Crystal record: Mg2ZnHg9S6Te6 (Cm)

This crystal was built from BeCd3S2Te2 (R3m; itself made from BeZn3S4 by substitution) by replacing Cd by Hg, then replacing 66.7% of the Be by Mg in an ordered pattern, then replacing Be by Zn.

r2SCAN: meta-GGA DFT (our DFT code), gave the structure
B3LYP: hybrid DFT (VASP), at the r2SCAN geometry
PBEsol: plane-wave DFT (our DFT code), relaxed for itself

Computing times, on virtual CPUs of a shared AMD EPYC server
Method | k-points | One run
r2SCAN (our DFT code) | 3×3×2 | 2.8 min on 6 CPUs
r2SCAN (VASP) | 3×3×2 | not given
PBEsol (our DFT code) | 3×3×2 | 3.2 min on 2 CPUs
B3LYP (VASP) | 2×2×1 | not given
HSE06 (our DFT code) | 2×2×1 | 2.7 min on 2 CPUs
One run is the wall time to compute the 24-atom cell from scratch, at fixed geometry with those k-points, plus any analysis of its bands, orbitals and charges, which differs between methods. Semilocal runs correct the energies, forces and stresses of HSE06 (our DFT code) for a coarse k-mesh, and a single run's time leaves them out.

Spin-orbit coupling is left out of the properties listed below, though the crystal holds Hg and Te. The formation energy's elemental references include the S8 molecule. B3LYP is a global hybrid with parameters that were fitted to molecules.

Monoclinic, Cm (No. 8), with a = 7.599 Å, b = 13.151 Å, c = 14.469 Å, β = 100.1°
Mg 4b (0.088, 0.1665, 0.7633)
Zn 2a (0.586, 0, 0.7597)
S 4b (0.147, 0.3326, 0.4411), 2a (0.146, 0, 0.4411), 4b (0.144, 0.1666, 0.9333), 2a (0.641, 0, 0.9235)
Hg 4b (0.325, 0.3352, 0.9824), 2a (0.331, 0, 0.9833), 4b (0.089, 0.3328, 0.2635), 2a (0.088, 0, 0.2635), 2a (0.831, 0, 0.4955), 4b (0.332, 0.1661, 0.4959)
Te 4b (0.394, 0.3337, 0.1807), 2a (0.395, 0, 0.1816), 2a (0.887, 0, 0.6936), 4b (0.403, 0.1614, 0.6939)

At 0 K, the machine-learned potential PET-OMAD-S finds no imaginary vibration at the zone centre.

Property | Method and value
Band gap (eV) | r2SCAN gives 0.00, B3LYP gives 0.61, PBEsol gives 0.00
Formation energy (eV/atom) | r2SCAN gives −0.382, PBEsol gives −0.301
Volume per atom (Å³) | r2SCAN gives 29.66, PBEsol gives 28.91

It has no band gap in r2SCAN.